Relaxed structures: Be2Y2SiO7

One point defect at a time was put into Be2Y2SiO7: Be-on-Si antisite; Y interstitial. The perfect cell has 48 atoms. Its lattice was held, and the atoms relaxed.

Be2Y2SiO7 (P-421m), relaxed in r2SCAN:
{"group": "P-42_1m", "cell": {"a": 7.285, "c": 4.753}, "sites": [["Be", "4e", 0.1369, 0.3631, 0.9593], ["O", "2c", 0, 0.5, 0.8186], ["O", "4e", 0.1415, 0.3585, 0.2913], ["O", "8f", 0.0813, 0.1626, 0.8006], ["Si", "2a", 0, 0, 0], ["Y", "4e", 0.1591, 0.6591, 0.4932]]}

Be2Y2SiO7 (P-421m), relaxed in PBEsol:
{"group": "P-42_1m", "cell": {"a": 7.265, "c": 4.739}, "sites": [["Be", "4e", 0.1373, 0.3627, 0.9588], ["O", "2c", 0, 0.5, 0.817], ["O", "4e", 0.1414, 0.3586, 0.2927], ["O", "8f", 0.0817, 0.163, 0.7979], ["Si", "2a", 0, 0, 0], ["Y", "4e", 0.1587, 0.6587, 0.4931]]}

Be2Y2SiO7 (P-421m), relaxed in r2SCAN+D3(BJ):
{"group": "P-42_1m", "cell": {"a": 7.264, "c": 4.737}, "sites": [["Be", "4e", 0.1371, 0.3629, 0.959], ["O", "2c", 0, 0.5, 0.8192], ["O", "4e", 0.1417, 0.3583, 0.2913], ["O", "8f", 0.0811, 0.1627, 0.7997], ["Si", "2a", 0, 0, 0], ["Y", "4e", 0.159, 0.659, 0.4935]]}

A neutral Be-on-Si antisite in Be2Y2SiO7 (P-421m), 48-atom cell, spin-polarized, relaxed in r2SCAN:
{"group": "I-4", "cell": {"a": 10.303, "c": 9.507}, "sites": [["Be", "2a", 0, 0, 0], ["Be", "8g", 0.1093, 0.2472, 0.9803], ["Be", "8g", 0.114, 0.2511, 0.4793], ["O", "8g", 0.0384, 0.124, 0.9039], ["O", "8g", 0.0401, 0.3783, 0.9007], ["O", "8g", 0.0406, 0.3776, 0.4002], ["O", "8g", 0.0435, 0.1212, 0.4005], ["O", "8g", 0.1093, 0.2494, 0.645], ["O", "8g", 0.1097, 0.2511, 0.1473], ["O", "8g", 0.2481, 0.2485, 0.9092], ["Si", "2b", 0, 0, 0.5], ["Si", "4f", 0, 0.5, 0.0004], ["Y", "8g", 0.0893, 0.7517, 0.755], ["Y", "8g", 0.0904, 0.7523, 0.2531]]}

A neutral Be-on-Si antisite in Be2Y2SiO7 (P-421m), 48-atom cell, spin-polarized, relaxed in PBEsol:
{"group": "I-4", "cell": {"a": 10.275, "c": 9.478}, "sites": [["Be", "2a", 0, 0, 0], ["Be", "8g", 0.1091, 0.2467, 0.9791], ["Be", "8g", 0.1131, 0.2509, 0.4786], ["O", "8g", 0.0396, 0.3778, 0.8999], ["O", "8g", 0.0397, 0.1233, 0.901], ["O", "8g", 0.0404, 0.377, 0.3981], ["O", "8g", 0.0427, 0.1218, 0.399], ["O", "8g", 0.1097, 0.2497, 0.6453], ["O", "8g", 0.1102, 0.2505, 0.1473], ["O", "8g", 0.2487, 0.2501, 0.9079], ["Si", "2b", 0, 0, 0.5], ["Si", "4f", 0, 0.5, 0.0012], ["Y", "8g", 0.0887, 0.7526, 0.7563], ["Y", "8g", 0.091, 0.7537, 0.2517]]}

A neutral Be-on-Si antisite in Be2Y2SiO7 (P-421m), 48-atom cell, spin-polarized, relaxed in r2SCAN+D3(BJ):
{"group": "I-4", "cell": {"a": 10.272, "c": 9.474}, "sites": [["Be", "2a", 0, 0, 0], ["Be", "8g", 0.109, 0.2472, 0.9802], ["Be", "8g", 0.1139, 0.2512, 0.4792], ["O", "8g", 0.0378, 0.124, 0.9037], ["O", "8g", 0.0403, 0.3784, 0.9001], ["O", "8g", 0.0407, 0.3776, 0.3998], ["O", "8g", 0.0439, 0.1211, 0.4], ["O", "8g", 0.1091, 0.2493, 0.645], ["O", "8g", 0.1097, 0.2514, 0.1474], ["O", "8g", 0.2479, 0.2482, 0.9096], ["Si", "2b", 0, 0, 0.5], ["Si", "4f", 0, 0.5, 0.0004], ["Y", "8g", 0.0895, 0.7515, 0.7547], ["Y", "8g", 0.0902, 0.7524, 0.2529]]}

A neutral Y interstitial in Be2Y2SiO7 (P-421m), 48-atom cell, spin-polarized, relaxed in r2SCAN:
49
Lattice="7.285 0 4.7534 0 7.285 4.7534 -7.285 0 4.7534" pbc="T T T"
Y -1.105 2.429 2.389
O 1.109 2.534 3.35
O -3.038 2.489 3.685
O 3.501 0.142 3.889
O -1.238 0.677 3.94
O -3.928 0.285 4.231
Be 4.575 1.247 4.361
Be -2.721 1.16 4.67
Si 0.033 0.024 4.769
Si 3.619 3.609 4.769
Be -0.886 4.529 4.81
Be 1.067 2.575 4.919
O 0.064 3.578 5.542
O -6.683 1.144 5.628
O -4.787 3.04 5.628
O -2.381 4.107 5.588
O -0.464 6.023 5.588
O 0.636 1.164 5.718
O 2.479 3.006 5.718
O 4.684 1.303 5.916
O -2.576 1.103 6.211
O 2.54 6.218 6.211
Y -4.798 1.156 6.953
Y 2.58 1.063 7.076
Y -1.078 2.469 7.102
Y -6.071 4.748 7.143
Y 1.174 4.721 7.102
O 6.37 4.558 8.004
O 1.1 2.543 8.086
O -0.82 4.462 8.152
O -3.099 2.597 8.386
Y -2.369 6.011 8.437
O -6.132 6.68 8.438
O 1.045 6.741 8.386
O -1.242 0.579 8.549
O 3.063 4.885 8.549
O -4.319 4.88 8.693
Be 2.395 6.352 9.114
Si 3.653 3.624 9.412
Be -4.803 6.363 9.424
Be 1.054 2.589 9.638
Be -0.841 4.483 9.725
Y 4.603 6.324 10.315
O 0.096 3.547 10.407
O -2.402 4.216 10.35
O -0.573 6.045 10.35
O 2.34 6.243 10.669
Y -2.475 6.118 11.827
Si 0.019 7.275 14.166

A neutral Y interstitial in Be2Y2SiO7 (P-421m), 48-atom cell, spin-polarized, relaxed in PBEsol:
49
Lattice="7.2652 0 4.7388 0 7.2652 4.7388 -7.2652 0 4.7388" pbc="T T T"
Y -1.1 2.422 2.38
O 1.102 2.53 3.333
O -3.027 2.478 3.66
O 3.496 0.136 3.87
O -1.238 0.674 3.923
O -3.911 0.278 4.203
Be 4.569 1.244 4.341
Be -2.706 1.157 4.656
Si 0.039 0.021 4.759
Si 3.612 3.594 4.759
Be -0.889 4.522 4.792
Be 1.064 2.569 4.905
O 0.061 3.571 5.532
O -6.662 1.143 5.623
O -4.776 3.029 5.623
O -2.37 4.099 5.586
O -0.466 6.002 5.586
O 0.635 1.167 5.718
O 2.465 2.998 5.718
O 4.665 1.296 5.903
O -2.573 1.097 6.202
O 2.535 6.206 6.202
Y -4.785 1.152 6.936
Y 2.571 1.062 7.049
Y -1.075 2.466 7.082
Y -6.055 4.733 7.119
Y 1.166 4.708 7.082
O 6.351 4.547 7.968
O 1.095 2.538 8.052
O -0.825 4.457 8.12
O -3.091 2.59 8.341
O 1.043 6.724 8.341
Y -2.367 5.999 8.415
O -6.111 6.659 8.398
O -1.246 0.577 8.512
O 3.056 4.878 8.512
O -4.306 4.871 8.662
Be 2.389 6.329 9.08
Si 3.644 3.613 9.383
Be -4.789 6.338 9.395
Be 1.055 2.578 9.609
Be -0.843 4.475 9.7
O -2.389 4.201 10.337
O -0.568 6.022 10.337
Y 4.592 6.306 10.273
O 0.098 3.535 10.381
O 2.337 6.233 10.642
Y -2.473 6.106 11.776
Si 0.019 7.253 14.122

A neutral Y interstitial in Be2Y2SiO7 (P-421m), 48-atom cell, spin-polarized, relaxed in r2SCAN+D3(BJ):
49
Lattice="7.2636 0 4.7369 0 7.2636 4.7369 -7.2636 0 4.7369" pbc="T T T"
Y -1.101 2.422 2.381
O 1.106 2.525 3.337
O -3.03 2.482 3.668
O 3.489 0.143 3.877
O -1.234 0.677 3.924
O -3.921 0.289 4.222
Be 4.563 1.245 4.342
Be -2.711 1.159 4.653
Si 0.034 0.023 4.752
Si 3.608 3.598 4.752
Be -0.886 4.517 4.797
Be 1.066 2.566 4.902
O 0.065 3.567 5.519
O -6.666 1.142 5.614
O -4.773 3.034 5.614
O -2.372 4.092 5.577
O -0.46 6.004 5.577
O 0.634 1.161 5.703
O 2.471 2.997 5.703
O 4.671 1.302 5.894
O -2.565 1.097 6.19
O 2.535 6.197 6.19
Y -4.783 1.151 6.926
Y 2.573 1.059 7.051
Y -1.073 2.46 7.077
Y -6.054 4.733 7.117
Y 1.172 4.705 7.077
O 6.347 4.548 7.977
O 1.099 2.533 8.058
O -0.818 4.45 8.121
O -3.09 2.59 8.349
O 1.041 6.722 8.349
Y -2.364 5.996 8.403
O -6.114 6.661 8.405
O -1.241 0.575 8.517
O 3.057 4.873 8.517
O -4.309 4.866 8.66
Be 2.387 6.332 9.079
Si 3.643 3.613 9.382
Be -4.79 6.343 9.39
Be 1.052 2.58 9.606
Be -0.841 4.472 9.691
O -2.394 4.203 10.317
O -0.571 6.026 10.317
Y 4.589 6.307 10.281
O 0.095 3.536 10.368
O 2.329 6.224 10.631
Y -2.468 6.1 11.788
Si 0.019 7.253 14.119
